Trigonal Hg3Se2Te from first principles

Hg3Se2Te was derived from Cd3Se2Te (P31m; itself made from CdSe by substitution) by replacing Cd by Hg.

r2SCAN: meta-GGA DFT (VASP), gave the structure
PBEsol: plane-wave DFT (VASP), relaxed for itself
PET-OMAD-S: machine-learned potential, relaxed for itself
revM06: hybrid DFT (VASP), at the r2SCAN geometry

Computing times, on virtual CPUs of a shared Intel Xeon server
Method | k-points | One run
r2SCAN (VASP) | 4×4×4 | not given
r2SCAN (GPAW) | 4×4×4 | 3.2 min on 8 CPUs
PBEsol (VASP) | 4×4×4 | not given
HSE06 (VASP) | 2×2×2 | not given
revM06 (VASP) | 2×2×2 | not given
PET-OMAD-S | n/a | under 1 s on 1 CPU
One run is the wall time to compute the 12-atom cell from scratch, at fixed geometry with those k-points, plus any analysis of its bands, orbitals and charges, which differs between methods.

Spin-orbit coupling is left out of the properties listed below, though the crystal holds Hg and Te. revM06 is a global hybrid meta-GGA of the Minnesota family, with many parameters that were fitted to molecules. revM06 typically makes a semiconductor's gap 1.3 eV too wide. A review of the runs doubts the band gap from revM06 (VASP), as the run may have ended in a false, metastable or unconverged electronic or spin state. A review of the runs doubts the band gap from revM06 (VASP), as the k-mesh, or the interpolation on it, may be too coarse.

The crystal is trigonal (P31m). Its primitive cell in extended XYZ format, in Å:
12
Lattice="7.7372 0 0 -3.8686 6.7006 0 0 0 7.3215" pbc="T T T"
Se 2.546 0 2.757
Se 2.596 4.496 2.757
Se 0 0 6.397
Se -1.273 2.205 2.757
Hg 0 4.467 3.555
Hg 2.477 0 0.072
Hg 3.869 2.234 3.555
Hg 2.63 4.556 0.072
Hg 0 0 3.689
Hg -1.238 2.145 0.072
Te 0 4.467 6.396
Te 3.869 2.234 6.396

Method | Band gap (eV) | Formation energy (eV/atom) | Volume per atom (Å³) | Bulk modulus (GPa)
r2SCAN | 0.00 | −0.211 | 31.63 | n/a
PBEsol | 0.00 | −0.167 | 30.85 | n/a
PET-OMAD-S | n/a | −0.170 | 30.72 | 45
revM06 | 0.70 | n/a | n/a | n/a

It has no band gap in r2SCAN. In GPAW, r2SCAN gives a formation energy of −0.251 eV/atom.

At 0 K, PET-OMAD-S finds no imaginary vibration at the zone centre.